Relaxed structures: VTaC2

Films of VTaC2 with (10-10) faces were cut to different thicknesses. Each has the bulk's composition, and bare surfaces. Indices refer to the conventional cell of the ordered crystal (R-3m). On the cubic axes of the simpler crystal in which V and Ta aren't told apart, (10-10) is of the type {211}. The in-plane lattice was held at the bulk's, and all atoms relaxed.

The (10-10) surface of VTaC2 (R-3m), 3.6 Å film, relaxed in PBE:
16
Lattice="14.877 0 0 0 3.0761 0 0 0 15.664" pbc="T T F"
C 5.885 0 6.731
C 13.135 0 6.721
Ta 4.449 1.538 6.763
V 11.888 1.538 6.884
C 2.191 1.538 6.955
C 9.598 1.538 7.01
Ta 0.034 1.538 7.324
V 7.502 1.538 7.45
V 2.416 0 8.214
Ta 9.884 0 8.34
C 0.32 0 8.654
C 7.727 0 8.709
V 12.907 0 8.78
Ta 5.469 0 8.901
C 4.033 1.538 8.933
C 11.66 1.538 8.943

The (10-10) surface of VTaC2 (R-3m), 4.4 Å film, relaxed in PBE:
20
Lattice="14.877 0 0 0 3.0761 0 0 0 16.552" pbc="T T F"
C 8.531 1.538 6.555
C 1.461 1.538 6.669
Ta 4.973 1.538 6.753
V 12.392 1.538 6.814
Ta 9.719 0 7.168
V 2.373 0 7.323
C 13.522 0 7.375
C 6.187 0 7.464
C 11.136 1.538 8.205
Ta 0 1.538 8.276
C 3.741 1.538 8.347
V 7.439 1.538 8.276
C 8.69 0 9.088
C 1.355 0 9.177
V 12.504 0 9.229
Ta 5.158 0 9.384
V 2.485 1.538 9.738
Ta 9.904 1.538 9.799
C 13.416 1.538 9.883
C 6.346 1.538 9.997

The (10-10) surface of VTaC2 (R-3m), 5.3 Å film, relaxed in PBE:
24
Lattice="14.877 0 0 0 3.0761 0 0 0 17.44" pbc="T T F"
C 1.587 1.538 6.596
C 8.553 1.538 6.67
Ta 4.932 1.538 6.828
V 12.323 1.538 6.77
C 13.485 0 7.187
V 2.397 0 7.439
Ta 9.738 0 7.366
C 6.154 0 7.475
Ta 14.867 1.538 7.945
V 7.419 1.538 8.208
C 11.172 1.538 8.276
C 3.711 1.538 8.407
C 1.248 0 9.033
C 8.664 0 9.164
V 12.417 0 9.232
Ta 4.969 0 9.495
V 2.562 1.538 10.001
C 13.682 1.538 9.965
Ta 10.098 1.538 10.074
C 6.351 1.538 10.253
Ta 0.027 0 10.612
V 7.513 0 10.67
C 3.372 0 10.844
C 11.283 0 10.77
